Relaxed structures: BeTa3Ga

In BeTa3Ga, one Ga atom in 6 was replaced by Al or Sn. All runs used one cell of 30 atoms, in which the atoms and the lattice relaxed.

BeTa3Ga (C2/m), relaxed in PBEsol (VASP):
{"group": "C2/m", "cell": {"a": 9.456, "b": 9.452, "c": 3.361, "beta": 90.01}, "sites": [["Be", "4i", 0.1143, 0.5, 0], ["Ga", "4g", 0, 0.1251, 0], ["Ta", "4e", 0.25, 0.25, 0], ["Ta", "4h", 0, 0.3362, 0.5], ["Ta", "4i", 0.1938, 0, 0.5001]]}

Al substituting for Ga in BeTa3Ga (C2/m), 1 in 6, relaxed in PBEsol (VASP):
30
Lattice="4.7325 -4.7315 3.3608 4.7325 4.7315 3.3608 -4.7313 4.7315 6.7198" pbc="T T T"
Ta 1.829 0.007 1.681
Be 3.649 -0.001 3.362
Ga 0.001 1.185 3.38
Ta 2.369 2.366 3.359
Ga 4.732 3.549 3.364
Ta 4.733 -1.56 5.041
Ta 1.839 -0.008 5.039
Ta 4.733 1.55 5.041
Ta 0.002 3.193 5.042
Ta 2.904 4.738 5.04
Ta 2.367 -2.366 6.719
Be 3.655 -0.001 6.718
Be 5.816 -0.001 6.72
Al 0.001 1.178 6.72
Ta -2.367 2.367 6.72
Ta 2.369 2.367 6.721
Ta 7.097 2.366 6.723
Ga 4.733 3.549 6.717
Be -1.084 4.735 6.722
Be 1.086 4.735 6.719
Ta 1.839 -0.004 8.401
Ta 4.735 1.548 8.401
Ta -0.001 3.193 8.399
Ta 2.895 4.728 8.401
Ta -0.001 6.28 8.401
Ga 0 1.185 10.061
Ta 2.367 2.365 10.083
Ga 4.733 3.545 10.081
Be 1.079 4.731 10.083
Ta 2.896 4.724 11.762

Sn substituting for Ga in BeTa3Ga (C2/m), 1 in 6, relaxed in PBEsol (VASP):
30
Lattice="4.7649 -4.7576 3.3669 4.7649 4.7576 3.3669 -4.7632 4.7576 6.7313" pbc="T T T"
Ta 1.846 0.004 1.681
Ta 2.386 -2.382 3.36
Be 3.672 0.01 3.379
Ga 0.003 1.195 3.372
Ta -2.37 2.378 3.364
Ta 2.38 2.376 3.373
Ga 4.744 3.577 3.365
Ta 4.765 -1.562 5.05
Ta 1.88 -0.036 5.028
Ta 4.765 1.574 5.05
Ta -0.007 3.268 5.001
Ta 2.919 4.761 5.052
Be 3.675 0.012 6.709
Be 5.858 0.01 6.721
Sn 0.001 1.195 6.732
Ta 2.437 2.4 6.724
Ga 4.787 3.577 6.735
Be -1.086 4.764 6.744
Be 1.088 4.764 6.721
Ta 1.891 -0.038 8.438
Ta 4.767 1.54 8.391
Ta 2.877 4.719 8.393
Ta 0 6.298 8.44
Ta 0.009 3.268 8.463
Ga -0.001 1.195 10.092
Ta 2.372 2.378 10.1
Ga 4.766 3.472 10.099
Be 1.092 4.77 10.122
Ta 2.33 7.158 10.107
Ta 2.887 4.722 11.803
